Computed properties of HfTaSi (P4/nmm)

The starting structure is a calculated one from the Alexandria database (agm002317238).

Method
We optimised the atoms and lattice with plane-wave r2SCAN in our DFT code, keeping the symmetry. For comparison we relaxed it with the hybrid HSE06 (our DFT code).

Computing times, on virtual CPUs of a shared AMD EPYC server
Method | k-points | One run
r2SCAN (our DFT code) | 10×10×5 | 43 s on 1 CPU
r2SCAN (VASP) | 10×10×5 | not given
TM (VASP) | 10×10×5 | not given
SCAN (VASP) | 10×10×5 | not given
HSE06 (our DFT code) | 8×8×4 | 42 s on 4 CPUs
One run is the wall time to compute the 6-atom cell from scratch, at fixed geometry with those k-points, plus any analysis of its bands, orbitals and charges, which differs between methods.

The plasma energy is the unscreened one, from the bands' slopes on the Fermi surface, which was sampled on a fine grid of its own, and not on the k-mesh. It is not the plasmon's energy, which is shifted by transitions between bands. Among metals that have been measured, Drude fits to optical data mostly come within 10% of such values for simple and noble metals. They are up to about 40% lower for transition metals and their compounds, and lower still for strongly correlated ones. The mean over directions is a root mean square, and can be far from the value in any one direction: here the values in the basal plane and along c differ by a factor of up to 1.7. Spin-orbit coupling can matter with Hf and Ta: in tests on metals with 5d elements, it lowered the plasma energy by 5% typically and 17% at most. The product ρλ of resistivity and mean free path follows from the Fermi surface alone, which was sampled on a fine grid of its own, and not on the k-mesh. It assumes one mean free path λ for all electrons, and gives neither ρ nor λ by itself. The smaller it is, the less resistivity a thin film's or wire's surfaces add. As a guide to real films it is rough: among metals that have been measured, fits to resistivity against thickness match it for some, and are larger for most, at times tenfold. The mean over directions is a harmonic one, and can be far from the value in any one direction: here the values in the basal plane and along c differ by a factor of up to 2.2. Spin-orbit coupling can matter with Hf and Ta: in tests on W and Pt, it raised ρλ by 10 to 25%. HSE06 tends to make a metal's bands too wide and its moments too large, so a GGA is often nearer to measurement.

Structure
The crystal is tetragonal, P4/nmm (No. 129, origin choice 1), with a = 3.805 Å, c = 7.339 Å. Its sites are Si 2c (0, 1/2, 0.262); Hf 2c (1/2, 0, 0.362); Ta 2a (0, 0, 0).

Properties
Property | r2SCAN | HSE06
Formation energy (eV/atom) | −0.696 | −0.737
Volume per atom (Å³) | 17.70 | 17.76
Drude plasma energy (mean over directions), in eV | 4.38 | n/a
Resistivity times mean free path, ρλ (mean over directions), in 10⁻¹⁶ Ω m² | 16.5 | n/a

It has no band gap in r2SCAN, and the states at the Fermi level are mainly Ta d and Hf d. It has none in HSE06 either.

Stability
At 0 K, HSE06 finds no imaginary vibration at the zone centre, though the machine-learned potential PET-OMAD-S finds almost no stiffness against one strain.